Zr8CoNi3 (P422)

Zr8CoNi3 was built from Zr2Co (I4/mcm) by replacing 75% of the Co by Ni in an ordered pattern.

How was it computed?
We optimised the atoms and lattice with plane-wave r2SCAN in our DFT code, keeping the symmetry. For comparison we relaxed it with the hybrid HSE06 (our DFT code) and PBEsol (our DFT code).

Computing times, on virtual CPUs of a shared AMD EPYC server
Method | k-points | One run
r2SCAN (our DFT code) | 6×5×5 | 83 s on 1 CPU
PBEsol (our DFT code) | 6×5×5 | 57 s on 1 CPU
LAK (VASP) | 6×5×5 | not given
HSE06 (our DFT code) | 6×5×5 | 62 s on 8 CPUs
One run is the wall time to compute the 12-atom cell from scratch, at fixed geometry with those k-points, plus any analysis of its bands, orbitals and charges, which differs between methods.

The properties listed below are for a state with no moment on Co or Ni. HSE06 tends to make a metal's bands too wide and its moments too large, so a GGA is often nearer to measurement. The density of states is a broadened average over interpolated bands, and can be 20% or more from the value at the Fermi level itself.

Where are the atoms?
data_Zr8CoNi3
_symmetry_space_group_name_H-M 'P422'
_symmetry_Int_Tables_number 89
_cell_length_a 6.427
_cell_length_b 6.427
_cell_length_c 5.307
_cell_angle_alpha 90
_cell_angle_beta 90
_cell_angle_gamma 90
loop_
_atom_site_label
_atom_site_fract_x
_atom_site_fract_y
_atom_site_fract_z
Ni1 0 0 0.5
Ni2 0.5 0.5 0
Ni3 0 0 0
Co1 0.5 0.5 0.5
Zr1 0.336 0.1678 0.2513

What does the calculation predict?
Method | Formation energy (eV/atom) | Volume per atom (Å³) | Bulk modulus (GPa) | Density of states within 0.4 eV of E_F (states/eV per atom)
r2SCAN | −0.277 | 18.27 | n/a | 1.09
HSE06 | −0.213 | 18.23 | n/a | 0.77
PBEsol | −0.335 | 17.66 | 130 | 1.13

It has no band gap in r2SCAN, and the states at the Fermi level are mainly Zr d. It has none in HSE06 either.

What has been measured?
The measured lattice constant a is 6.469 Å at 303 K (Watanabe et al., 2022; on samples of about this composition whose sites are disordered), while r2SCAN gives 6.427 Å for the parent's cell size. The measured lattice constant c is 5.288 Å at 303 K (Watanabe et al., 2022; on samples of about this composition whose sites are disordered), while r2SCAN gives 5.307 Å for the parent's cell size.

What is known of its stability?
At 0 K, r2SCAN finds no imaginary vibration at the zone centre. Its r2SCAN energy of mixing from Zr2Co and Zr2Ni in the I4/mcm structure is +3 meV/atom.